Crystal record: Na2Au2Ba2TeSe3 (P1)

Na2Au2Ba2TeSe3 was built from NaAuPbSe2 (P2/c) by replacing Pb by Ba, then replacing 25% of the Se by Te in an ordered pattern.

How was it computed?
The geometry is from r2SCAN (our DFT code, 500 eV cutoff). Single-point runs followed with the hybrid HSE06 (VASP). Values from PBEsol (our DFT code) follow a separate relaxation.

Computing times, on virtual CPUs of a shared Intel Xeon server
Method | k-points | One run
r2SCAN (our DFT code) | 3×5×3 | 3.1 min on 1 CPU
PBEsol (our DFT code) | 3×5×3 | 2.2 min on 1 CPU
HSE06 (VASP) | 2×3×2 | not given
DSH (our DFT code) | 2×3×2 | 3.1 min on 1 CPU
One run is the wall time to compute the 10-atom cell from scratch, at fixed geometry with those k-points, plus any analysis of its bands, orbitals and charges, which differs between methods. One run of DSH (our DFT code) leaves out the run for its permittivity.

Spin-orbit coupling is left out of the properties listed below, though the crystal holds Te.

Where are the atoms?
The crystal is triclinic (P1). Its primitive cell in extended XYZ format, in Å:
10
Lattice="7.5402 -0.0039 -0.2383 -0.0021 5.1279 0.0201 -1.8617 0.0332 8.2059" pbc="T T T"
Na 6.115 2.445 5.943
Na 7.041 2.913 1.763
Te 0.962 1.491 4.344
Se 4.538 3.592 3.626
Se 3.822 1.494 7.765
Se 1.991 3.646 0.218
Au 6.439 5.076 3.939
Au -1.775 0.041 8.171
Ba 2.501 4.082 6.154
Ba 3.358 1.019 1.88

What does the calculation predict?
Property | r2SCAN | HSE06 | PBEsol
Band gap (eV) | 2.27 | 2.76 | 1.80
Formation energy (eV/atom) | −1.346 | n/a | −1.118
Volume per atom (Å³) | 31.50 | n/a | 30.35
Mean static permittivity | 10.7 | n/a | 11.8
Bulk modulus (GPa) | n/a | n/a | 29

In r2SCAN the gap is indirect; the valence edge is mainly Se p and Te p; the conduction edge is mainly Ba d and Au p.

What is known of its stability?
At 0 K, r2SCAN finds no imaginary vibration at the zone centre. Its r2SCAN energy of mixing from NaAuBaSe2 and NaAuBaTe2 in the P2/c structure is +6 meV/atom.